Cubic Mn2CuCd from first principles

This crystal was derived from Mn2CoIn (F-43m) by replacing Co by Cu, then replacing In by Cd.

How was it computed?
The geometry is from PBEsol (VASP, 500 eV cutoff) under symmetry constraints. Values from the machine-learned potential PET-OMat-S and r2SCAN (GPAW) follow a separate relaxation.

Computing times, on virtual CPUs of a shared AMD EPYC server
Method | k-points | One run
PBEsol (VASP) | 10×10×10 | not given
r2SCAN (GPAW) | 10×10×10 | 2.3 min on 8 CPUs
MVS (VASP) | 10×10×10 | not given
RPA@PBEsol (VASP) | n/a | not given
PET-OMat-S | n/a | under 1 s on 1 CPU
PBEsol+DMFT (w2dynamics) | 18×18×18 | not given
One run is the wall time to compute the 4-atom cell from scratch, at fixed geometry with those k-points, plus any analysis of its bands, orbitals and charges, which differs between methods. The RPA's time for a cell covers about twenty starts of its program, on the primitive cell and several k-meshes, which count as one run. DMFT's k-points and times are for primitive cells, which can have fewer atoms, and one run covers its bands and all the iterations of its loop.

The formation energy's elemental references include antiferromagnetic fcc Mn. Bulk Mn2CuCd was computed with one antiparallel order, which can lower its symmetry. At its relaxed geometry under PBEsol, the parallel order ends about 310 meV per magnetic atom higher, and no other order was tried.

Where are the atoms?
The crystal is cubic (F-43m). Its primitive cell in JSON:
{"lattice_angstrom": [[-2.1564, -2.1564, 3.0496], [0.0, -4.3128, 0.0], [2.1564, -2.1564, 3.0496]], "species": ["Mn", "Mn", "Cu", "Cd"], "fractional": [[0.0, 0.0, 0.0], [0.75, 0.75, 0.75], [0.5, 0.5, 0.5], [0.25, 0.25, 0.25]]}

What is known of its stability?
At 0 K, PET-OMat-S finds no imaginary vibration in a supercell of 32 atoms. In PBEsol it is unstable against its elements. The RPA's numerical error is about 5 meV per atom in a crystal with a clear gap and 15 in one without (40 in a magnetic metal), or at times three times that, so it doesn't resolve smaller differences. Its formation energies count from magnetic elements whose own energies can be 0.1 to 0.2 eV per atom off. In RPA@PBEsol (VASP), at the PBEsol geometry and so with some strain energy, this crystal's formation energy from the elements is 0.083 eV/atom.

What does the calculation predict?
Property | Method and value
Formation energy (eV/atom) | PBEsol gives 0.295, PET-OMat-S gives 0.321, r2SCAN gives 0.052
Spin moment per atom (μB) | PBEsol gives 0.04, r2SCAN gives 0.03
Volume per atom (Å³) | PBEsol gives 14.18, PET-OMat-S gives 15.32, r2SCAN gives 15.37
Bulk modulus (GPa) | PET-OMat-S gives 85

It has no band gap in PBEsol, and the states at the Fermi level are mainly Mn d. Dynamical mean-field theory (PBEsol+DMFT in w2dynamics; U = 6 eV and J = 0.76 eV on Mn d) describes the paramagnet at 600 K. Such results depend on U and J. The paramagnet is a bad metal, in which d electrons of Mn scatter too strongly to form quasiparticles, so it has no mass enhancement. It has unscreened d moments of up to 3.4 μB.